CaPbZrHfO6 (I-4)

CaPbZrHfO6 was modelled from Sr2ZrTiO6 (Cm; itself made from BaTiO3 by substitution) by replacing Ti by Hf, then relaxing it anew from a structure of space group I4/m, then replacing 50% of the Sr by Pb in an ordered pattern, then replacing Sr by Ca.

We optimised the atoms and lattice with plane-wave PBEsol in Quantum ESPRESSO, keeping the symmetry. We then ran the hybrid HSE06@PBE (GPAW) on the result. For comparison we relaxed it with the machine-learned potential MACE-MPA-0+D3(BJ).

Computing times, on virtual CPUs of a shared server
Method | k-points | One run
PBEsol (Quantum ESPRESSO) | 6×6×6 | 2.2 min on 4 CPUs
r2SCAN (VASP) | 6×6×6 | not given
HSE06@PBE (GPAW) | 3×3×3 | not given
MACE-MPA-0+D3(BJ) | n/a | under 1 s on 1 CPU
One run is the wall time to compute the 10-atom cell from scratch, at fixed geometry with those k-points, plus any analysis of its bands, orbitals and charges, which differs between methods.

A machine-learned potential finds that this structure, once disturbed, distorts and gains at least 15 meV per atom. The HSE06@PBE k-mesh misses a band edge, which was reached by a step of 0.74 eV along the PBEsol bands. Spin-orbit coupling is left out of the properties listed below, though the crystal holds Pb.

{"space_group": "I-4 (No. 82)", "abc_angstrom": [5.667, 5.667, 8.291], "angles": [90, 90, 90], "sites": [["O", "4e", 0, 0, 0.2493], ["O", "8g", 0.1814, 0.683, 0.0167], ["Hf", "2a", 0, 0, 0], ["Pb", "2d", 0.5, 0, 0.25], ["Ca", "2c", 0, 0.5, 0.25], ["Zr", "2b", 0, 0, 0.5]]}

Ca has 8 O at 2.42 to 2.83 Å.

Method | Band gap (eV) | Formation energy (eV/atom) | Volume per atom (Å³) | Harmonic-mean hole mass (m_e)
PBEsol | 3.33 | −2.990 | 13.31 | 1.22
HSE06@PBE | 4.74 | n/a | n/a | n/a
MACE-MPA-0+D3(BJ) | n/a | −3.115 | 13.63 | n/a

In PBEsol the valence edge is mainly O p.

At 0 K, MACE-MPA-0+D3(BJ) finds it unstable, with imaginary vibration at the zone centre (down to 128i cm⁻¹).